Magnetic moments of PrFe4Co3O12 (Im-3)

The starting structure is that of LuFe4Cu3O12 (Im-3), with Lu replaced by Pr, and Cu replaced by Co.

VASP relaxed the atoms and the lattice in PBE+U, with PBE PAW potentials (O, Fe_pv, Co, Pr_3), a 520 eV cutoff, Gaussian smearing of 0.05 eV, U = 5.3 eV on Fe d, U = 3.32 eV on Co d and 4×4×4 k-points along the computed cell's own vectors. r2SCAN was run once at that geometry, with no U, from the same starting spins. The spins are collinear and spin–orbit coupling is left out, so no moment has an orbital part. An atom's moment is the part within a sphere round it, so the atoms' moments needn't add up to the cell's. In a test, such moments on V to Ni lay typically 0.2 to 0.4 μB from measured ordered moments. In a test, a search of spin orders like the one below ended with antiparallel spins for three in four known antiferromagnets, and with parallel ones for seven in eight ferromagnets.

Computing times, on virtual CPUs of a shared Intel Xeon server
Method | k-points | Work | Runs | Total CPU time
PBE+U (VASP) | 4×4×4 | 1 cell of 20 atoms, relaxed | 10 | 2.1 h
r2SCAN (VASP) | 4×4×4 | 1 cell of 20 atoms, fixed geometry | 1 | 82 min
A total includes any relaxation, mostly from another method's geometry, and further runs for band edges, spin states, other properties or references, whose cells and meshes can differ.

The 4f electrons of Pr are frozen in the core, as in Pr³⁺, so no computed moment includes theirs. By Hund's rules the free ion has 3.2 μB, from spin and orbit together, and a crystal's field can lower that. The PBE+U formation energy is against the pure elements, each relaxed by the same method but with no U on Fe or Co. It includes the fitted corrections of Wang et al. (2021) that the Materials Project uses: −0.687 eV for each O, −2.256 eV for each Fe and −1.638 eV for each Co. In a test on known compounds, such values lay typically 0.05 eV per atom from measured enthalpies, and over 0.18 in one case of ten. It doesn't show whether the crystal is stable against other compounds.

Net spin moment of the 20-atom cell, without the 4f electrons of Pr: PBE+U gives 4.00 μB, r2SCAN gives 3.95 μB
Formation energy: PBE+U gives −1.771 eV/atom
Volume: PBE+U gives 10.53 Å³ per atom

In PBE+U the state given has antiparallel spins that don't cancel, and a gap at the computed k-points. Its spins started with sizes of 5 μB on Fe and 0.6 μB on Co. The crystal was first relaxed from a start with parallel spins, and two other patterns of signs were then tried at that geometry. The lower lay 49 meV per atom of Co or Fe below the first state, so it was relaxed in its turn and is the one given. The first had parallel spins, with a net moment of 26.00 μB for this cell. An order that wasn't tried may lie lower. The relaxation kept the symmetry of the atoms and their starting spins. Any distortions of under 0.02 Å were then averaged out.

The crystal is cubic (Im-3). Its 20-atom cell in extended XYZ format, in Å:
20
Lattice="-3.7485 3.7485 3.7485 3.7485 -3.7485 3.7485 3.7485 3.7485 -3.7485" pbc="T T T"
O 2.487 3.749 -1.411
O 1.261 0 5.159
O 2.487 3.749 1.411
O 1.261 0 2.338
O 3.749 -1.411 2.487
O 0 5.159 1.261
O 3.749 1.411 2.487
O 0 2.338 1.261
O -1.411 2.487 3.749
O 5.159 1.261 0
O 1.411 2.487 3.749
O 2.338 1.261 0
Fe 1.874 1.874 -1.874
Fe -1.874 1.874 1.874
Fe 1.874 -1.874 1.874
Fe 1.874 1.874 1.874
Co 0 3.749 0
Co 3.749 0 0
Co 0 0 3.749
Pr 0 0 0

Spin moments in μB, without the 4f electrons of Pr, in the same order of atoms:
PBE+U: 0.17 0.17 0.03 0.03 0.17 0.17 0.03 0.03 0.17 0.17 0.03 0.03 4.28 4.28 4.28 −4.22 −1.97 −1.97 −1.97 −0.02
r2SCAN: 0.15 0.15 0.01 0.01 0.15 0.15 0.01 0.01 0.15 0.15 0.01 0.01 3.95 3.95 3.95 −3.95 −1.66 −1.66 −1.66 −0.02